Relaxed structures: CsSnS3

The outermost plane of S on both faces of a (110) film of CsSnS3 was replaced by O, Se or Te. The film has 20 atoms in its cell. They relaxed, at the in-plane lattice that an earlier step gave it.

A (110) film of CsSnS3, about 7 Å thick, relaxed in PBEsol:
20
Lattice="7.6317 -0.0003 0 -1.4247 11.3489 0 0 0 19.6385" pbc="T T F"
S 1.293 3.372 6.784
S 4.908 3.337 7.145
Cs 5.963 0.134 7.531
Sn 7.04 4.42 7.89
S -0.753 6.711 8.022
Cs 3.173 6.213 8.151
S 0.222 11.24 8.265
Sn 1.838 2.192 8.963
S 4.257 2.782 9.066
S 2.828 9.444 9.626
S -0.114 3.294 10.012
S 6.089 9.955 10.573
Sn 0.876 10.546 10.676
S 2.492 1.498 11.373
Cs -0.459 6.525 11.487
S 3.467 6.027 11.616
Sn 3.305 8.318 11.749
Cs 5.807 1.255 12.108
S 5.438 9.4 12.494
S 1.421 9.365 12.855

A (110) film of CsSnS3, about 7 Å thick, relaxed in r2SCAN:
20
Lattice="7.6317 -0.0003 0 -1.4247 11.3489 0 0 0 19.6385" pbc="T T F"
S 1.268 3.317 6.714
S 4.912 3.331 7.08
Cs 5.942 0.049 7.453
Sn 7.048 4.416 7.814
S -0.736 6.707 7.938
Cs 3.143 6.231 8.11
S 0.256 11.229 8.267
Sn 1.847 2.186 8.928
S 4.254 2.821 9.009
S 2.796 9.401 9.686
S -0.082 3.337 9.953
S 6.092 9.917 10.629
Sn 0.867 10.552 10.71
S 2.458 1.509 11.372
Cs -0.429 6.507 11.528
S 3.45 6.031 11.701
Sn 3.298 8.322 11.825
Cs 5.828 1.34 12.186
S 5.434 9.407 12.559
S 1.446 9.42 12.924

A (110) film of CsSnS3, about 7 Å thick, with O for the outermost S, relaxed in PBEsol:
20
Lattice="7.6317 -0.0003 0 -1.4247 11.3489 0 0 0 19.0687" pbc="T T F"
S 5.241 3.28 7.081
Cs 4.46 11.345 7.059
O 1.375 3.585 7.392
Cs 3.218 6.031 7.749
S -0.505 6.706 7.787
S 1.491 0.122 7.93
Sn -0.356 4.426 7.994
Sn 1.903 2.303 8.902
S 4.409 2.577 8.888
S 2.664 9.321 8.906
S 0.05 3.417 10.163
S 5.936 10.16 10.18
Sn 0.811 10.435 10.167
S 2.647 1.267 11.138
Sn 3.07 8.311 11.075
S 3.219 6.032 11.282
Cs -0.504 6.707 11.32
O 1.339 9.153 11.676
Cs 5.886 1.392 12.009
S 5.104 9.457 11.988

A (110) film of CsSnS3, about 7 Å thick, with O for the outermost S, relaxed in r2SCAN:
20
Lattice="7.6317 -0.0003 0 -1.4247 11.3489 0 0 0 19.0687" pbc="T T F"
S 5.27 3.246 7.015
Cs 4.447 11.244 6.978
O 1.391 3.555 7.349
Cs 3.261 6.041 7.716
S -0.51 6.686 7.692
S 1.521 0.116 7.924
Sn -0.329 4.412 7.922
S 4.438 2.596 8.839
Sn 1.932 2.3 8.872
S 2.627 9.284 8.962
S 0.087 3.454 10.107
S 5.908 10.142 10.23
Sn 0.782 10.438 10.197
S 2.618 1.273 11.145
Sn 3.043 8.326 11.147
S 3.224 6.052 11.377
Cs -0.547 6.696 11.353
O 1.323 9.183 11.72
Cs 5.899 1.494 12.09
S 5.076 9.491 12.054

A (110) film of CsSnS3, about 7 Å thick, with Se for the outermost S, relaxed in PBEsol:
20
Lattice="7.6317 -0.0003 0 -1.4247 11.3489 0 0 0 19.0687" pbc="T T F"
Se 1.289 3.325 6.292
S 4.837 3.36 6.828
Cs 5.989 0.186 7.288
Sn 6.994 4.427 7.532
S -0.797 6.714 7.743
Cs 3.157 6.259 7.881
S 0.266 11.205 7.989
Sn 1.834 2.173 8.647
S 4.227 2.84 8.769
S 2.868 9.477 9.429
S -0.154 3.26 9.64
S 6.118 9.897 10.3
Sn 0.88 10.565 10.422
S 2.448 1.532 11.08
Cs -0.443 6.479 11.188
S 3.511 6.024 11.326
Sn 3.352 8.311 11.536
Cs 5.781 1.203 11.78
S 5.509 9.378 12.241
Se 1.425 9.412 12.777

A (110) film of CsSnS3, about 7 Å thick, with Se for the outermost S, relaxed in r2SCAN:
20
Lattice="7.6317 -0.0003 0 -1.4247 11.3489 0 0 0 19.0687" pbc="T T F"
Se 1.258 3.265 6.22
S 4.849 3.35 6.765
Cs 5.958 0.089 7.208
Sn 7.003 4.425 7.457
S -0.779 6.712 7.659
Cs 3.121 6.272 7.839
S 0.293 11.194 7.994
Sn 1.842 2.166 8.612
S 4.224 2.871 8.71
S 2.827 9.427 9.486
S -0.113 3.311 9.583
S 6.122 9.867 10.359
Sn 0.872 10.572 10.457
S 2.421 1.544 11.074
Cs -0.407 6.466 11.229
S 3.493 6.026 11.41
Sn 3.343 8.312 11.612
Cs 5.812 1.3 11.86
S 5.497 9.387 12.304
Se 1.456 9.472 12.849

A (110) film of CsSnS3, about 7 Å thick, with Te for the outermost S, relaxed in PBEsol:
20
Lattice="7.6317 -0.0003 0 -1.4247 11.3489 0 0 0 19.0687" pbc="T T F"
Te 1.318 3.272 5.981
S 4.778 3.367 6.785
Cs 5.997 0.208 7.333
Sn 6.951 4.444 7.433
S 6.772 6.72 7.742
Cs 3.158 6.303 7.906
S 0.305 11.166 8.006
Sn 1.847 2.152 8.607
S 4.214 2.897 8.744
S -0.171 3.243 9.525
S 2.885 9.495 9.544
S 6.131 9.841 10.325
Sn 0.867 10.586 10.461
S 2.409 1.572 11.063
Cs -0.444 6.435 11.163
S 3.573 6.017 11.327
Sn 3.395 8.293 11.636
Cs 5.773 1.18 11.735
S 5.568 9.371 12.284
Te 1.396 9.466 13.088

A (110) film of CsSnS3, about 7 Å thick, with Te for the outermost S, relaxed in r2SCAN:
20
Lattice="7.6317 -0.0003 0 -1.4247 11.3489 0 0 0 19.0687" pbc="T T F"
Te 1.279 3.205 5.894
S 4.806 3.349 6.728
Cs 5.955 0.088 7.258
Sn 6.966 4.452 7.354
S -0.841 6.729 7.655
Cs 3.112 6.304 7.871
S 0.327 11.15 8.017
Sn 1.857 2.142 8.565
S 4.214 2.913 8.685
S -0.114 3.311 9.467
S 2.828 9.427 9.602
S 6.132 9.825 10.384
Sn 0.857 10.596 10.504
S 2.387 1.588 11.051
Cs -0.398 6.433 11.198
S 3.555 6.009 11.413
Sn 3.38 8.285 11.714
Cs 5.815 1.301 11.811
S 5.539 9.388 12.341
Te 1.435 9.532 13.175
